Relaxed structures: LiCuTi4S8

In LiCuTi4S8, every Ti atom was replaced by Mn, Zr or Hf. Each began in the structure of LiCuTi4S8, and the atoms and the lattice relaxed within its symmetry.

LiCuMn4S8 (F-43m), held on the lattice of LiCuTi4S8, spin-polarized, relaxed in PBE (GPAW):
{"group": "F-43m", "cell": {"a": 10.09}, "sites": [["Cu", "4d", 0.25, 0.25, 0.75], ["Li", "4a", 0, 0, 0], ["Mn", "16e", 0.1257, 0.1257, 0.3743], ["S", "16e", 0.1147, 0.1147, 0.6147], ["S", "16e", 0.1381, 0.1381, 0.1381]]}
